Relaxed structures: HfNbCS

Superlattices of HfNbCS and HfNbCSe were built with (0001) interfaces. Each has n planes of S and then n of Se, and n was varied. Each stands free: its atoms and lattice relaxed, so the two kinds of layer share one in-plane lattice. The two pure crystals are given unstrained, in the same structure.

HfNbCS (P-6m2), relaxed in mBEEF (VASP):
{"group": "P-6m2", "cell": {"a": 3.334, "c": 11.637}, "sites": [["C", "2i", "2/3", "1/3", 0.2469], ["Hf", "2g", 0, 0, 0.3433], ["Nb", "2h", "1/3", "2/3", 0.1494], ["S", "1a", 0, 0, 0], ["S", "1d", "1/3", "2/3", 0.5]]}

Hf2Nb2C2SeS (P-6m2), 1 + 1 superlattice, relaxed in PBEsol (Quantum ESPRESSO):
{"group": "P-6m2", "cell": {"a": 3.339, "c": 11.893}, "sites": [["C", "2h", "1/3", "2/3", 0.2508], ["Hf", "2g", 0, 0, 0.3488], ["Nb", "2i", "2/3", "1/3", 0.1577], ["S", "1f", "2/3", "1/3", 0.5], ["Se", "1a", 0, 0, 0]]}

Hf2Nb2C2SeS (P-6m2), 1 + 1 superlattice, relaxed in mBEEF (VASP):
{"group": "P-6m2", "cell": {"a": 3.364, "c": 11.83}, "sites": [["C", "2h", "1/3", "2/3", 0.252], ["Hf", "2g", 0, 0, 0.3462], ["Nb", "2i", "2/3", "1/3", 0.1589], ["S", "1f", "2/3", "1/3", 0.5], ["Se", "1a", 0, 0, 0]]}

Hf2Nb2C2SeS (P3m1), 2 + 2 superlattice, relaxed in PBEsol (Quantum ESPRESSO):
{"group": "P3m1", "cell": {"a": 3.344, "c": 23.708}, "sites": [["C", "1b", "1/3", "2/3", 0.1228], ["C", "1b", "1/3", "2/3", 0.3831], ["C", "1b", "1/3", "2/3", 0.6224], ["C", "1b", "1/3", "2/3", 0.8717], ["Hf", "1a", 0, 0, 0.1714], ["Hf", "1a", 0, 0, 0.3349], ["Hf", "1a", 0, 0, 0.6708], ["Hf", "1a", 0, 0, 0.8228], ["Nb", "1c", "2/3", "1/3", 0.0762], ["Nb", "1c", "2/3", "1/3", 0.4308], ["Nb", "1c", "2/3", "1/3", 0.5748], ["Nb", "1c", "2/3", "1/3", 0.9182], ["S", "1a", 0, 0, 0.5027], ["S", "1c", "2/3", "1/3", 0.747], ["Se", "1a", 0, 0, 0.9973], ["Se", "1c", "2/3", "1/3", 0.2531]]}

Hf2Nb2C2SeS (P3m1), 2 + 2 superlattice, relaxed in mBEEF (VASP):
{"group": "P3m1", "cell": {"a": 3.363, "c": 23.644}, "sites": [["C", "1b", "1/3", "2/3", 0.1235], ["C", "1b", "1/3", "2/3", 0.3818], ["C", "1b", "1/3", "2/3", 0.6234], ["C", "1b", "1/3", "2/3", 0.8713], ["Hf", "1a", 0, 0, 0.1706], ["Hf", "1a", 0, 0, 0.335], ["Hf", "1a", 0, 0, 0.6702], ["Hf", "1a", 0, 0, 0.8241], ["Nb", "1c", "2/3", "1/3", 0.077], ["Nb", "1c", "2/3", "1/3", 0.4294], ["Nb", "1c", "2/3", "1/3", 0.5758], ["Nb", "1c", "2/3", "1/3", 0.9179], ["S", "1a", 0, 0, 0.5025], ["S", "1c", "2/3", "1/3", 0.7473], ["Se", "1a", 0, 0, 0.9975], ["Se", "1c", "2/3", "1/3", 0.2527]]}

HfNbCSe (P-6m2), relaxed in PBEsol (Quantum ESPRESSO):
{"group": "P-6m2", "cell": {"a": 3.372, "c": 12.055}, "sites": [["C", "2i", "2/3", "1/3", 0.2451], ["Hf", "2g", 0, 0, 0.3399], ["Nb", "2h", "1/3", "2/3", 0.1544], ["Se", "1a", 0, 0, 0], ["Se", "1d", "1/3", "2/3", 0.5]]}

HfNbCSe (P-6m2), relaxed in mBEEF (VASP):
{"group": "P-6m2", "cell": {"a": 3.394, "c": 12.003}, "sites": [["C", "2i", "2/3", "1/3", 0.2466], ["Hf", "2g", 0, 0, 0.3385], ["Nb", "2h", "1/3", "2/3", 0.1562], ["Se", "1a", 0, 0, 0], ["Se", "1d", "1/3", "2/3", 0.5]]}
